Relaxed structures from a DFT study of interstitial As in GaP (F-43m)

They can include metastable forms and reference structures, such as a clean host or a free molecule. Learned potentials proposed many of the starting structures, and made any amorphous part.

A periodic cell (AsGa27P27, charge +1), relaxed in DD-RSH-CAM:
55
Lattice="-8.178 0 8.178 0 8.178 8.178 -8.178 8.178 0" pbc="T T T"
Ga -2.764 5.422 2.711
Ga -0.255 2.65 2.774
Ga -5.415 8.084 2.764
P -4.107 4.057 4.075
P -6.837 6.769 4.078
P -9.605 9.425 4.167
Ga -2.745 2.706 5.434
Ga -5.471 5.421 5.418
Ga -0.074 5.462 5.449
Ga -2.768 8.154 5.416
Ga -10.873 5.396 5.483
Ga -8.167 8.097 5.488
Ga -5.456 10.85 5.471
P -6.826 4.049 6.753
P -4.127 6.793 6.782
P -12.19 9.427 6.754
P -6.843 9.517 6.808
P -9.559 12.239 6.804
P -9.494 6.72 6.865
Ga -5.406 2.647 7.928
Ga -2.738 5.455 8.113
Ga -0.125 8.074 8.059
Ga -5.466 8.175 8.146
Ga -8.116 5.341 8.239
Ga -10.869 8.097 8.19
Ga -8.192 10.884 8.168
Ga -2.764 10.868 8.159
Ga -5.472 13.589 8.172
P -9.605 4.055 9.532
P -12.28 6.769 9.521
P -6.854 6.864 9.514
As -15.023 9.416 9.519
P -9.552 9.518 9.517
P -4.113 9.511 9.529
P -12.254 12.188 9.54
P -6.831 12.233 9.53
P -9.571 14.937 9.531
P -14.273 11.566 10.269
Ga -5.441 5.695 10.92
Ga -8.22 8.179 10.9
Ga -2.744 8.155 10.871
Ga -10.888 10.846 10.904
Ga -5.468 10.879 10.89
Ga -8.189 13.589 10.887
P -9.583 6.793 12.236
P -6.829 9.512 12.247
P -9.558 12.236 12.249
P -12.289 9.518 12.251
P -15.004 12.191 12.288
P -12.206 15.009 12.333
Ga -5.488 8.158 13.617
Ga -8.201 10.864 13.594
P -9.593 9.527 14.948
P -12.287 12.239 14.979
P -15.005 14.941 14.969

A periodic cell (AsGa27P27, atomic moments summing to 0.5 μB), relaxed in DD-RSH-CAM:
55
Lattice="-8.178 0 8.178 0 8.178 8.178 -8.178 8.178 0" pbc="T T T"
As -7.655 9.092 2.195
Ga -2.702 0.012 2.715
Ga -5.444 2.739 2.732
Ga -2.727 5.448 2.74
Ga -8.167 5.458 2.71
Ga -5.327 8.093 2.778
P -4.079 4.086 4.101
P -6.784 6.775 4.107
P -9.582 9.571 4.126
Ga -8.169 2.735 5.437
Ga -10.899 5.465 5.446
Ga -8.169 8.189 5.423
Ga -5.452 0.012 5.465
Ga -5.444 5.444 5.452
Ga -0.013 5.444 5.456
Ga -10.924 10.883 5.471
Ga -5.459 10.901 5.46
P -6.857 4.146 6.798
P -4.085 6.817 6.811
P -9.547 6.851 6.795
P -6.826 9.544 6.81
P -12.266 9.561 6.81
P -9.557 12.262 6.803
Ga -5.365 2.957 8.105
Ga -0.062 8.083 8.058
Ga -2.73 5.439 8.171
Ga -8.186 5.522 8.17
Ga -10.917 8.19 8.172
Ga -5.441 8.197 8.164
Ga -8.184 10.92 8.168
Ga -2.733 10.9 8.183
Ga -5.452 13.616 8.174
P -14.204 9.082 8.75
P -9.577 4.161 9.494
P -12.215 6.752 9.537
P -6.816 6.858 9.54
P -9.542 9.548 9.525
P -4.086 9.546 9.548
P -6.811 12.258 9.538
P -9.571 14.95 9.51
P -12.246 12.329 9.589
Ga -5.445 5.528 10.912
Ga -8.187 8.204 10.91
Ga -10.886 10.912 10.895
Ga -8.316 3.031 11.051
P -9.537 6.819 12.266
P -6.804 9.547 12.268
P -12.255 9.569 12.266
P -14.94 12.345 12.305
P -9.534 12.283 12.261
P -12.248 15.032 12.276
Ga -10.902 8.18 13.626
P -14.994 14.934 14.944
P -9.54 9.565 14.98
P -12.255 12.268 14.982

A periodic cell (AsGa27P27, charge -1), relaxed in DD-RSH-CAM:
55
Lattice="-8.178 0 8.178 0 8.178 8.178 -8.178 8.178 0" pbc="T T T"
Ga -5.425 5.425 0.018
P -6.796 6.787 4.049
P -9.528 9.493 4.043
P -4.062 4.056 4.064
Ga -5.321 0.292 5.326
Ga -8.175 2.789 5.412
Ga -5.414 5.446 5.416
Ga -0.033 5.43 5.434
Ga -8.161 8.152 5.417
Ga -10.862 10.866 5.415
P -6.793 4.107 6.795
P -9.532 6.793 6.787
P -4.047 6.788 6.798
P -6.79 9.491 6.792
P -12.204 9.611 6.843
P -9.546 12.182 6.768
P -7.664 14.514 7.662
Ga -8.147 10.872 8.148
Ga -10.846 13.597 8.149
Ga -8.225 0.219 8.218
Ga -5.412 2.789 8.178
Ga -8.17 5.451 8.172
Ga -10.886 8.152 8.152
Ga -5.416 8.152 8.164
P -9.515 4.053 9.521
P -12.245 6.802 9.521
P -6.785 6.793 9.536
P -9.516 9.516 9.518
P -4.038 9.491 9.532
P -14.922 9.582 9.531
P -6.76 12.179 9.539
P -9.514 14.97 9.519
P -12.233 12.29 9.553
Ga -8.141 13.594 10.841
Ga -10.88 5.422 10.879
Ga -13.608 8.157 10.879
Ga -8.15 8.155 10.888
Ga -16.327 10.86 10.884
Ga -10.883 10.881 10.882
Ga -5.41 10.865 10.861
Ga -13.632 13.608 10.94
Ga -10.864 16.271 10.873
P -9.524 6.803 12.243
P -12.251 9.525 12.25
P -6.839 9.611 12.208
P -15.021 12.193 12.238
P -9.547 12.288 12.227
P -12.229 14.991 12.235
Ga -10.881 8.159 13.607
Ga -13.614 10.888 13.617
Ga -10.929 13.603 13.628
As -14.127 14.54 14.123
P -9.533 9.584 14.921
P -12.221 12.185 15.019
Ga -10.878 10.86 16.332

A periodic cell (AsGa27P27, charge -2, atomic moments summing to 0.5 μB), relaxed in DD-RSH-CAM:
55
Lattice="-8.178 0 8.178 0 8.178 8.178 -8.178 8.178 0" pbc="T T T"
Ga -8.159 10.853 2.713
P -6.808 6.764 4.037
P -9.537 9.463 4.014
P -4.054 4.05 4.056
Ga -5.416 5.439 5.417
Ga -8.166 8.142 5.407
Ga -10.846 10.848 5.386
Ga -8.162 13.653 5.532
Ga -5.791 0.496 5.794
P -6.791 4.09 6.792
P -9.539 6.772 6.772
P -4.035 6.763 6.811
P -6.786 9.469 6.792
P -9.541 12.165 6.772
P -12.182 9.642 6.858
Ga -7.676 0.435 7.679
P -7.829 14.579 7.817
Ga -10.898 8.134 8.142
Ga -5.535 13.654 8.146
Ga -8.165 5.442 8.167
Ga -5.403 8.142 8.173
Ga -8.149 10.848 8.152
Ga -2.707 10.851 8.165
Ga -13.549 10.997 8.222
Ga -10.841 13.562 8.187
P -9.435 14.932 9.436
P -9.52 4.05 9.525
P -12.267 6.779 9.501
P -6.77 6.77 9.543
P -9.521 9.485 9.522
P -4.007 9.46 9.546
P -14.905 9.607 9.538
P -6.765 12.164 9.539
P -12.221 12.296 9.581
Ga -5.383 10.847 10.848
Ga -8.182 13.561 10.84
Ga -10.881 5.429 10.875
Ga -13.613 8.144 10.866
Ga -8.142 8.134 10.898
Ga -10.885 10.856 10.885
Ga -10.839 16.159 10.854
Ga -13.594 13.6 10.97
P -6.858 9.64 12.184
P -9.577 12.293 12.218
P -9.507 6.779 12.261
P -12.25 9.495 12.253
P -15.023 12.193 12.251
P -12.288 15.02 12.292
Ga -10.865 8.143 13.616
Ga -13.61 10.877 13.616
Ga -8.223 10.994 13.551
Ga -10.962 13.598 13.593
As -14.038 14.54 14.023
P -9.537 9.603 14.911
P -12.238 12.189 15.026

A periodic cell (AsGa27P27, charge -3), relaxed in DD-RSH-CAM:
55
Lattice="-8.178 0 8.178 0 8.178 8.178 -8.178 8.178 0" pbc="T T T"
Ga -8.163 10.868 2.751
P -6.808 6.75 4.04
P -9.543 9.46 4.026
P -4.05 4.047 4.051
Ga -5.421 5.419 5.423
Ga -8.169 8.13 5.409
Ga -10.834 10.857 5.402
Ga -5.944 0.594 5.952
P -6.794 4.064 6.794
P -4.039 6.748 6.812
P -9.541 6.751 6.769
P -6.787 9.463 6.792
P -12.169 9.624 6.829
P -9.511 12.188 6.759
Ga -7.643 0.529 7.65
P -7.836 14.65 7.82
Ga -10.903 8.132 8.129
Ga -8.163 5.424 8.165
Ga -5.404 8.13 8.175
Ga -13.561 10.933 8.213
Ga -8.148 10.856 8.152
Ga -2.742 10.864 8.166
Ga -10.832 13.545 8.19
P -9.436 14.923 9.436
P -9.532 4.048 9.535
P -6.766 6.748 9.544
P -12.281 6.782 9.49
P -9.511 9.469 9.515
P -6.753 12.186 9.515
P -12.223 12.255 9.549
P -4.018 9.457 9.55
P -14.942 9.61 9.587
Ga -5.399 10.853 10.838
Ga -8.186 13.546 10.833
Ga -10.885 5.446 10.878
Ga -13.624 8.145 10.866
Ga -8.127 8.13 10.904
Ga -10.878 10.845 10.877
Ga -13.57 13.557 10.947
Ga -10.839 16.156 10.853
P -6.828 9.619 12.174
P -9.547 12.254 12.221
P -9.498 6.782 12.273
P -12.25 9.489 12.253
P -15.02 12.212 12.269
P -12.259 14.958 12.259
Ga -10.867 8.143 13.627
Ga -13.609 10.88 13.615
Ga -8.214 10.932 13.559
Ga -10.942 13.558 13.569
Ga -16.268 13.714 13.744
As -13.965 14.64 13.949
P -9.583 9.603 14.944
P -12.255 12.208 15.023
Ga -13.751 13.711 16.254

A periodic cell (AsGa27P27, charge +2, atomic moments summing to 0.5 μB), relaxed in r2SCAN:
55
Lattice="-8.178 0 8.178 0 8.178 8.178 -8.178 8.178 0" pbc="T T T"
Ga -2.761 5.415 2.704
Ga -0.128 2.758 2.758
Ga -5.512 7.955 2.753
P -4.128 4.069 4.062
P -6.91 6.764 4.138
P -9.602 9.52 4.081
Ga -2.77 2.717 5.412
Ga -5.475 5.424 5.419
Ga -0.014 5.401 5.41
Ga -2.673 8.069 5.432
Ga -8.253 8.19 5.465
Ga -5.525 10.917 5.527
P -6.896 4.13 6.768
P -9.605 6.824 6.823
P -4.135 6.798 6.776
P -12.29 9.518 6.765
P -6.858 9.512 6.82
P -9.547 12.222 6.766
Ga -5.491 2.756 7.963
Ga -0.117 8.013 8.016
Ga -2.655 5.482 8.052
Ga -8.243 5.469 8.174
Ga -10.975 8.184 8.179
Ga -5.473 8.173 8.162
Ga -8.19 10.895 8.161
Ga -2.763 10.881 8.163
Ga -5.492 13.598 8.167
P -9.591 4.08 9.507
P -12.292 6.769 9.524
P -6.847 6.812 9.503
As -15.127 9.459 9.505
P -9.534 9.499 9.501
P -4.122 9.529 9.515
P -6.844 12.244 9.53
P -12.277 12.33 9.516
P -9.58 14.96 9.533
P -13.211 10.57 10.557
Ga -5.51 5.522 10.913
Ga -8.183 8.156 10.888
Ga -2.769 8.181 10.871
Ga -10.695 10.935 10.872
Ga -5.48 10.885 10.881
Ga -8.198 13.607 10.872
P -9.541 6.761 12.214
P -6.843 9.527 12.241
P -15.001 12.228 12.23
P -12.287 15.003 12.249
P -12.33 9.499 12.327
P -9.547 12.311 12.307
Ga -5.493 8.167 13.592
Ga -8.194 10.872 13.599
Ga -10.97 13.653 13.643
P -9.582 9.537 14.946
P -15.001 14.93 14.933
P -12.29 12.257 14.996

A periodic cell (AsGa27P27, atomic moments summing to 0.5 μB), relaxed in r2SCAN:
55
Lattice="-8.178 0 8.178 0 8.178 8.178 -8.178 8.178 0" pbc="T T T"
As -7.636 8.749 1.861
Ga -0.079 2.843 2.85
Ga -5.339 8.127 2.814
P -4.09 4.089 4.08
P -6.805 6.775 4.12
P -9.591 9.553 4.131
Ga -5.453 5.441 5.445
Ga -8.177 8.185 5.448
Ga -2.745 2.723 5.457
Ga -0.007 5.457 5.46
Ga -2.721 8.168 5.453
Ga -5.459 10.903 5.465
P -6.83 4.1 6.771
P -9.533 6.812 6.803
P -4.09 6.808 6.798
P -12.25 9.511 6.754
P -6.82 9.543 6.822
P -9.546 12.265 6.8
Ga -0.129 8.014 7.935
Ga -5.323 2.819 7.968
Ga -2.737 5.428 8.144
Ga -10.9 2.725 8.177
Ga -13.626 5.461 8.176
Ga -8.168 5.457 8.168
Ga -10.894 8.188 8.16
Ga -5.448 8.175 8.165
Ga -8.188 10.912 8.172
P -9.54 4.1 9.525
P -12.251 6.823 9.523
P -6.809 6.811 9.532
P -9.549 9.544 9.534
P -4.083 9.538 9.525
P -12.228 12.306 9.5
P -6.815 12.277 9.522
P -9.614 14.92 9.481
P -14.211 10.356 9.997
Ga -5.446 5.44 10.883
Ga -10.902 5.456 10.902
Ga -8.181 8.177 10.886
Ga -2.714 8.171 10.877
Ga -10.908 10.925 10.884
Ga -5.442 10.918 10.877
Ga -8.189 13.642 10.876
P -6.813 9.55 12.231
P -9.55 12.285 12.247
P -12.256 14.983 12.235
P -9.536 6.817 12.262
P -12.217 9.556 12.317
P -14.989 12.307 12.317
Ga -5.443 8.179 13.559
Ga -8.176 10.92 13.577
Ga -10.909 13.635 13.628
P -9.547 9.571 14.942
P -14.948 14.975 14.926
P -12.264 12.265 14.997
